Relaxed structures: ScTaPt2

In ScTaPt2, every Ta atom was replaced by Ti, V, Nb or W. Each began in the structure of ScTaPt2, and the atoms and the lattice relaxed within its symmetry.

ScVPt2 (Amm2), held on the lattice of ScTaPt2, spin-polarized, relaxed in PBEsol (GPAW):
{"group": "Amm2", "cell": {"a": 4.538, "b": 2.897, "c": 10.248}, "sites": [["Pt", "2a", 0, 0, 0.9146], ["Pt", "2b", 0.5, 0, 0.0899], ["Sc", "2b", 0.5, 0, 0.3503], ["V", "2a", 0, 0, 0.6453]]}
